Relaxed structures: NbSiC2

The Si and Nb atoms of NbSiC2 were arranged in different patterns on the sites that they share. All patterns used one cell of 16 atoms with 8 of these sites, and the atoms and the lattice relaxed.

NbSiC2 (P-4m2), Pm order with 67% unlike pairs, relaxed in PBE (VASP):
{"group": "P-4m2", "cell": {"a": 3.215, "c": 4.83}, "sites": [["C", "2g", 0, 0.5, 0.2227], ["Nb", "1c", 0.5, 0.5, 0.5], ["Si", "1a", 0, 0, 0]]}

NbSiC2 (R3m), Pm order with 50% unlike pairs, relaxed in PBE (VASP):
{"group": "R3m", "cell": {"a": 3.206, "c": 16.713}, "sites": [["C", "3a", 0, 0, 0.0094], ["C", "3a", 0, 0, 0.4918], ["Nb", "3a", 0, 0, 0.6225], ["Si", "3a", 0, 0, 0.1264]]}
